Relaxed structures: CdIn2GeSbAs3

In CdIn2GeSbAs3, a fraction x of the In atoms was replaced by Al. Every composition used one cell of 8 atoms with 2 of these sites, and the atoms and the lattice relaxed.

CdIn2GeSbAs3 (Cm), relaxed in OFR2 (VASP):
{"group": "Cm", "cell": {"a": 8.668, "b": 8.669, "c": 7.34, "beta": 125.62}, "sites": [["As", "2a", 0.3803, 0, 0.2376], ["As", "4b", 0.3797, 0.2352, 0.7615], ["Cd", "2a", 0.0067, 0, 0.9902], ["Ge", "2a", 0.4855, 0, 0.9926], ["In", "4b", 0.0053, 0.2612, 0.5089], ["Sb", "2a", 0.3574, 0.5, 0.2388]]}

CdIn2GeSbAs3 (Cm), relaxed in LDA (CP2K):
{"group": "Cm", "cell": {"a": 8.596, "b": 8.586, "c": 7.295, "beta": 125.55}, "sites": [["As", "2a", 0.3792, 0, 0.2366], ["As", "4b", 0.3803, 0.2359, 0.7622], ["Cd", "2a", 0.0065, 0, 0.9899], ["Ge", "2a", 0.4856, 0, 0.9929], ["In", "4b", 0.0054, 0.2611, 0.5088], ["Sb", "2a", 0.3575, 0.5, 0.2385]]}

CdAlInGeSbAs3 (P1), relaxed in PBEsol (our DFT code):
8
Lattice="0.0161 -4.315 5.861 0.0135 4.1952 5.8582 -4.2757 0.0612 -5.8703" pbc="T T T"
As -4.157 -2.027 -1.462
Ge -4.254 -0.088 0.026
Cd -4.247 -4.151 0.065
As -2.25 0.069 1.447
Al -2.233 2.104 2.848
In -2.024 -2.15 2.89
Sb -0.101 1.994 4.402
As -1.992 -0.178 7.309

CdAlInGeSbAs3 (P1), relaxed in OFR2 (VASP):
8
Lattice="0.019 -4.3127 5.8498 0.0142 4.1931 5.8472 -4.2794 0.0622 -5.8605" pbc="T T T"
As -4.16 -2.017 -1.465
Ge -4.256 -0.088 0.027
Cd -4.249 -4.15 0.06
As -2.257 0.072 1.446
Al -2.231 2.103 2.845
In -2.025 -2.148 2.884
Sb -0.098 1.987 4.393
As -1.987 -0.18 7.297

CdAlInGeSbAs3 (P1), relaxed in HSE06 (VASP):
8
Lattice="0.0201 -4.3328 5.8742 0.0145 4.2089 5.8688 -4.299 0.0648 -5.884" pbc="T T T"
As -4.178 -2.012 -1.473
Ge -4.274 -0.086 0.03
Cd -4.267 -4.166 0.056
As -2.277 0.072 1.455
In -2.034 -2.159 2.895
Al -2.24 2.11 2.858
Sb -0.099 1.984 4.407
As -1.985 -0.186 7.328

CdAlInGeSbAs3 (P1), relaxed in LDA (CP2K):
8
Lattice="0.0153 -4.2776 5.8152 0.013 4.1618 5.8147 -4.2375 0.059 -5.8252" pbc="T T T"
As -4.118 -2.007 -1.449
Ge -4.218 -0.087 0.026
Cd -4.212 -4.12 0.061
As -2.233 0.074 1.436
Al -2.21 2.087 2.832
In -2.008 -2.13 2.868
Sb -0.1 1.973 4.367
As -1.975 -0.177 7.253

CdAl2GeSbAs3 (Cm), relaxed in PBEsol (our DFT code):
{"group": "Cm", "cell": {"a": 8.353, "b": 8.391, "c": 7.08, "beta": 125.54}, "sites": [["Al", "4b", 0.4946, 0.237, 0.4901], ["As", "2a", 0.1116, 0.5, 0.7417], ["As", "4b", 0.1303, 0.2643, 0.2582], ["Cd", "2a", 0.4948, 0.5, 0.0145], ["Ge", "2a", 0.0135, 0.5, 0.0061], ["Sb", "2a", 0.1303, 0, 0.741]]}

CdAl2GeSbAs3 (Cm), relaxed in OFR2 (VASP):
{"group": "Cm", "cell": {"a": 8.342, "b": 8.383, "c": 7.071, "beta": 125.54}, "sites": [["Al", "4b", 0.0052, 0.2627, 0.5099], ["As", "2a", 0.3899, 0, 0.2594], ["As", "4b", 0.3693, 0.2352, 0.7413], ["Cd", "2a", 0.0056, 0, 0.9858], ["Ge", "2a", 0.4864, 0, 0.9938], ["Sb", "2a", 0.3692, 0.5, 0.2585]]}

CdAl2GeSbAs3 (Cm), relaxed in HSE06 (VASP):
{"group": "Cm", "cell": {"a": 8.367, "b": 8.41, "c": 7.09, "beta": 125.51}, "sites": [["Al", "4b", 0.005, 0.2626, 0.5095], ["As", "2a", 0.3916, 0, 0.2596], ["As", "4b", 0.369, 0.234, 0.741], ["Cd", "2a", 0.006, 0, 0.9871], ["Ge", "2a", 0.4862, 0, 0.993], ["Sb", "2a", 0.3681, 0.5, 0.2593]]}

CdAl2GeSbAs3 (Cm), relaxed in LDA (CP2K):
{"group": "Cm", "cell": {"a": 8.288, "b": 8.316, "c": 7.024, "beta": 125.59}, "sites": [["Al", "4b", 0.4947, 0.2375, 0.4905], ["As", "2a", 0.1109, 0.5, 0.7415], ["As", "4b", 0.1302, 0.2646, 0.2584], ["Cd", "2a", 0.4948, 0.5, 0.0137], ["Ge", "2a", 0.0136, 0.5, 0.006], ["Sb", "2a", 0.1309, 0, 0.7409]]}
